Relaxed structures: W2SSe3

One point defect at a time was put into W2SSe3: Se vacancy (site 3 of 3); W interstitial; Li interstitial. The perfect cell has 24 atoms. Its lattice was held, and the atoms relaxed.

W2SSe3 (Imm2), relaxed in r2SCAN+rVV10:
{"group": "Imm2", "cell": {"a": 3.266, "b": 26.103, "c": 5.651}, "sites": [["S", "4d", 0, 0.3077, 0.3333], ["Se", "4d", 0, 0.0644, 0.6675], ["Se", "4d", 0, 0.1849, 0.3325], ["Se", "4d", 0, 0.4358, 0.6667], ["W", "2a", 0, 0, 0.3341], ["W", "2b", 0, 0.5, 0.3333], ["W", "4d", 0, 0.25, 0.6663]]}

A neutral Se vacancy (site 3 of 3) in W2SSe3 (Imm2), 24-atom cell, relaxed in r2SCAN+rVV10:
23
Lattice="3.2662 0 -5.6512 3.2662 0 5.6512 1.6331 -13.0513 2.8256" pbc="T T T"
Se 3.269 -1.68 -3.748
Se 3.265 -8.212 -1.896
S 3.267 -5.005 -1.901
W 3.349 -0.009 -1.815
W 4.9 -6.515 -0.959
Se 4.871 -11.422 -0.904
Se 1.633 -1.686 -0.922
S 1.634 -8.018 0.925
S 4.899 -8.019 0.924
Se 1.633 -4.811 0.929
Se 4.9 -4.809 0.922
W 4.899 -0.005 0.864
W 1.633 -0.021 0.958
Se 3.266 -11.42 1.865
Se 6.532 -11.309 1.898
W 3.267 -6.51 1.867
W 6.532 -6.51 1.867
Se 3.263 -1.68 1.903
S 3.265 -5.005 3.75
Se 3.267 -8.214 3.753
W 3.183 -0.009 3.836
Se 4.927 -11.422 4.747
W 4.899 -6.512 4.694

A neutral Se vacancy (site 3 of 3) in W2SSe3 (Imm2), 24-atom cell, relaxed in rVV10:
23
Lattice="3.3158 0 -5.7362 3.3158 0 5.7362 1.6579 -13.0711 2.8681" pbc="T T T"
Se 3.317 -1.714 -3.801
Se 3.315 -8.253 -1.926
S 3.317 -4.995 -1.932
W 3.41 -0.014 -1.834
W 4.974 -6.523 -0.975
Se 4.946 -11.417 -0.916
Se 1.658 -1.721 -0.937
S 1.658 -8.046 0.936
S 4.973 -8.047 0.935
Se 1.658 -4.788 0.941
Se 4.974 -4.785 0.933
W 4.974 -0.009 0.867
W 1.658 -0.027 0.974
Se 3.316 -11.415 1.895
Se 6.631 -11.286 1.927
W 3.317 -6.519 1.893
W 6.631 -6.52 1.894
Se 3.315 -1.714 1.935
Se 3.317 -8.256 3.808
S 3.315 -4.995 3.804
W 3.221 -0.014 3.902
Se 5.001 -11.417 4.821
W 4.973 -6.52 4.763

A neutral W interstitial in W2SSe3 (Imm2), 24-atom cell, relaxed in r2SCAN+rVV10 (doubtful: the cells may differ in a second way, such as a distortion that only some of them made, so their differences needn't come from the stated change):
25
Lattice="3.2662 0 -5.6512 3.2662 0 5.6512 1.6331 -13.0513 2.8256" pbc="T T T"
Se 3.267 -1.641 -4.577
Se 4.898 -11.199 -1.756
Se 1.628 -1.539 -1.754
Se 4.906 -1.541 -1.754
Se 3.342 -8.253 -1.034
S 3.249 -5.019 -1.003
W 4.901 -12.941 0.047
W 4.898 -6.492 -0.008
Se 3.321 -11.23 1.117
Se 6.478 -11.23 1.117
Se 3.266 -1.531 1.088
S 1.633 -8.005 1.826
S 4.9 -8.048 1.814
Se 1.634 -4.831 1.811
Se 4.898 -4.752 1.821
W 3.332 -6.498 2.733
W 6.468 -6.496 2.734
W 3.187 -12.946 3.001
W 6.611 -12.946 3
Se 4.9 -11.26 3.838
Se 3.19 -8.252 4.618
S 3.281 -5.021 4.648
W 4.899 -6.539 5.583
W 4.9 -12.903 5.797
W 4.899 -9.655 5.793

A neutral W interstitial in W2SSe3 (Imm2), 24-atom cell, relaxed in rVV10 (doubtful: the cells may differ in a second way, such as a distortion that only some of them made, so their differences needn't come from the stated change):
25
Lattice="3.3158 0 -5.7362 3.3158 0 5.7362 1.6579 -13.0711 2.8681" pbc="T T T"
Se 3.318 -1.727 -4.649
Se 4.973 -11.214 -1.783
Se 1.655 -1.61 -1.778
Se 4.98 -1.612 -1.779
Se 3.399 -8.26 -1.054
S 3.298 -4.968 -1.019
W 4.976 -13.007 0.033
W 4.972 -6.455 -0.005
Se 3.38 -11.258 1.139
Se 6.57 -11.259 1.139
Se 3.316 -1.597 1.103
S 4.974 -8.039 1.84
Se 1.659 -4.771 1.839
Se 4.97 -4.684 1.85
S 1.657 -7.991 1.854
W 3.387 -6.464 2.774
W 6.559 -6.46 2.773
W 3.224 -13.009 3.053
W 6.724 -13.011 3.052
Se 4.975 -11.288 3.89
Se 3.231 -8.261 4.684
S 3.33 -4.97 4.717
W 4.972 -6.507 5.662
W 4.975 -12.963 5.887
W 4.973 -9.668 5.886

A neutral Li interstitial in W2SSe3 (Imm2), 24-atom cell, relaxed in r2SCAN+rVV10 (doubtful: the cells may differ in a second way, such as a distortion that only some of them made, so their differences needn't come from the stated change):
25
Lattice="3.2662 0 -5.6512 3.2662 0 5.6512 1.6331 -13.0513 2.8256" pbc="T T T"
Se 3.269 -1.612 -4.787
W 3.266 -6.34 -2.806
Se 4.912 -11.305 -1.955
Se 1.634 -1.625 -1.951
Se 4.901 -1.61 -1.958
Se 3.265 -8.032 -0.888
S 3.265 -4.858 -0.918
W 4.882 -12.982 -0.071
W 4.971 -6.347 -0.034
Se 6.534 -11.32 0.847
Se 3.266 -11.285 0.871
Se 3.267 -1.606 0.863
S 1.647 -7.827 1.882
S 4.882 -7.826 1.882
Se 1.64 -4.669 1.891
Se 4.889 -4.671 1.89
Li 6.531 -9.467 2.635
W 3.264 -12.981 2.738
W 6.539 -12.991 2.752
W 3.263 -6.351 2.921
Se 4.89 -11.311 3.696
Se 3.266 -8.129 4.722
S 3.266 -4.766 4.716
W 4.918 -12.985 5.583
W 4.827 -6.347 5.62

A neutral Li interstitial in W2SSe3 (Imm2), 24-atom cell, relaxed in rVV10 (doubtful: the cells may differ in a second way, such as a distortion that only some of them made, so their differences needn't come from the stated change):
25
Lattice="3.3158 0 -5.7362 3.3158 0 5.7362 1.6579 -13.0711 2.8681" pbc="T T T"
Se 3.318 -1.646 -4.859
W 3.316 -6.346 -2.845
Se 4.988 -11.295 -1.984
Se 1.659 -1.662 -1.979
Se 4.974 -1.644 -1.986
Se 3.315 -8.072 -0.895
S 3.315 -4.847 -0.93
W 4.953 -13.004 -0.072
W 5.053 -6.354 -0.04
Se 3.315 -11.273 0.886
Se 6.633 -11.314 0.857
Se 3.316 -1.64 0.875
S 1.674 -7.852 1.91
S 4.955 -7.849 1.909
Se 1.665 -4.646 1.92
Se 4.963 -4.649 1.919
Li 6.629 -9.467 2.658
W 3.312 -13.004 2.779
W 6.639 -13.015 2.794
W 3.311 -6.36 2.973
Se 4.963 -11.303 3.752
Se 3.317 -8.181 4.794
S 3.317 -4.743 4.787
W 4.994 -13.009 5.668
W 4.895 -6.353 5.702
